Relaxed structures: In3Ga3As5Sb

A uniaxial stress strained In3Ga3As5Sb along [010]. Positive strain is tensile. Indices refer to the conventional cell of the ordered crystal (Cm). The atoms and the rest of the lattice relaxed, so that the only stress is the imposed one.

In3Ga3As5Sb (Cm), +0.75% uniaxial strain along [010], relaxed in PBE (GPAW):
{"group": "Cm", "cell": {"a": 14.123, "b": 4.299, "c": 12.083, "beta": 115.01}, "sites": [["As", "2a", 0.1643, 0.5, 0.8394], ["As", "2a", 0.1723, 0.5, 0.3289], ["As", "2a", 0.3313, 0, 0.6864], ["As", "2a", 0.3339, 0, 0.1451], ["As", "2a", 0.4936, 0.5, 0.9888], ["Ga", "2a", 0.1725, 0, 0.7288], ["Ga", "2a", 0.3325, 0.5, 0.0311], ["Ga", "2a", 0.4997, 0, 0.8774], ["In", "2a", 0.1684, 0, 0.1978], ["In", "2a", 0.3258, 0.5, 0.5536], ["In", "2a", 0.4986, 0, 0.3603], ["Sb", "2a", 0.0072, 0, 0.5124]]}

In3Ga3As5Sb (Cm), +1.5% uniaxial strain along [010], relaxed in PBE (GPAW):
{"group": "Cm", "cell": {"a": 14.113, "b": 4.331, "c": 12.039, "beta": 114.94}, "sites": [["As", "2a", 0.1643, 0.5, 0.8392], ["As", "2a", 0.1722, 0.5, 0.3285], ["As", "2a", 0.3313, 0, 0.6862], ["As", "2a", 0.3339, 0, 0.1448], ["As", "2a", 0.4936, 0.5, 0.9886], ["Ga", "2a", 0.1725, 0, 0.7291], ["Ga", "2a", 0.3326, 0.5, 0.0313], ["Ga", "2a", 0.4997, 0, 0.8776], ["In", "2a", 0.1684, 0, 0.1981], ["In", "2a", 0.3257, 0.5, 0.554], ["In", "2a", 0.4986, 0, 0.3607], ["Sb", "2a", 0.0072, 0, 0.5121]]}

In3Ga3As5Sb (Cm), +2.25% uniaxial strain along [010], relaxed in PBE (GPAW):
{"group": "Cm", "cell": {"a": 14.103, "b": 4.363, "c": 11.995, "beta": 114.86}, "sites": [["As", "2a", 0.1643, 0.5, 0.8391], ["As", "2a", 0.1722, 0.5, 0.3282], ["As", "2a", 0.3313, 0, 0.686], ["As", "2a", 0.3339, 0, 0.1444], ["As", "2a", 0.4937, 0.5, 0.9883], ["Ga", "2a", 0.1724, 0, 0.7293], ["Ga", "2a", 0.3326, 0.5, 0.0314], ["Ga", "2a", 0.4998, 0, 0.8779], ["In", "2a", 0.1685, 0, 0.1985], ["In", "2a", 0.3256, 0.5, 0.5543], ["In", "2a", 0.4986, 0, 0.361], ["Sb", "2a", 0.0071, 0, 0.5118]]}

In3Ga3As5Sb (Cm), +2.25% uniaxial strain along [010], other dimensions held, relaxed in PBE (GPAW):
{"group": "Cm", "cell": {"a": 14.14, "b": 4.363, "c": 12.116, "beta": 115.04}, "sites": [["As", "2a", 0.1644, 0.5, 0.839], ["As", "2a", 0.1722, 0.5, 0.3284], ["As", "2a", 0.3313, 0, 0.6859], ["As", "2a", 0.3339, 0, 0.1448], ["As", "2a", 0.4937, 0.5, 0.9885], ["Ga", "2a", 0.1724, 0, 0.7289], ["Ga", "2a", 0.3325, 0.5, 0.0314], ["Ga", "2a", 0.4997, 0, 0.8777], ["In", "2a", 0.1684, 0, 0.1986], ["In", "2a", 0.3257, 0.5, 0.5541], ["In", "2a", 0.4986, 0, 0.361], ["Sb", "2a", 0.0071, 0, 0.5116]]}
